Monoclinic Cs3Rb5S4 from first principles

Cs3Rb5S4 was modelled from Cs2Te (Pnma) by replacing 62.5% of the Cs by Rb in an ordered pattern, then replacing Te by S.

We optimised the atoms and lattice with plane-wave HSE06 in our DFT code, keeping the symmetry. For comparison we relaxed it with r2SCAN (our DFT code) and the hybrid HISS+SOC (our DFT code).

Computing times, on virtual CPUs of a shared AMD EPYC server
Method | k-points | One run
HSE06 (our DFT code) | 2×4×2 | 95 s on 2 CPUs
r2SCAN (our DFT code) | 3×5×2 | 58 s on 1 CPU
SCAN (VASP) | 3×5×2 | not given
HISS+SOC (our DFT code) | 2×4×2 | 3.1 min on 12 CPUs
One run is the wall time to compute the 12-atom cell from scratch, at fixed geometry with those k-points, plus any analysis of its bands, orbitals and charges, which differs between methods. Semilocal runs correct the energies, forces and stresses of HSE06 (our DFT code) and HISS+SOC (our DFT code) for a coarse k-mesh, and a single run's time leaves them out.

The formation energy's elemental references include the S8 molecule. HISS is a doubly range-separated hybrid on PBE, with exact exchange only at middle range. The HSE06 k-mesh is coarse, which can put its gap about 0.05 eV off.

Property | HSE06 | r2SCAN | HISS+SOC
Band gap (eV) | 2.88 | 2.49 | 3.33
Formation energy (eV/atom) | −1.060 | −1.214 | n/a
Volume per atom (Å³) | 38.37 | 37.72 | 37.60
Harmonic-mean electron mass (m_e) | n/a | 0.338 | 0.340

HLE16 in the program VASP disagrees on the harmonic-mean electron mass, giving 0.453 m_e.

At 0 K, HSE06 finds no imaginary vibration at the zone centre.

data_Cs3Rb5S4
_symmetry_space_group_name_H-M 'Pm'
_symmetry_Int_Tables_number 6
_cell_length_a 8.503
_cell_length_b 5.254
_cell_length_c 10.307
_cell_angle_alpha 90
_cell_angle_beta 90.18
_cell_angle_gamma 90
loop_
_atom_site_label
_atom_site_fract_x
_atom_site_fract_y
_atom_site_fract_z
S1 0.7351 0 0.4103
S2 0.254 0.5 0.6136
S3 0.7454 0.5 0.886
S4 0.238 0 0.0961
Rb1 0.5182 0 0.6779
Rb2 0.492 0.5 0.3569
Rb3 0.9941 0.5 0.1419
Cs1 0.02 0 0.8146
Cs2 0.6444 0 0.0842
Rb4 0.359 0.5 0.9211
Rb5 0.8558 0.5 0.5789
Cs3 0.1439 0 0.4186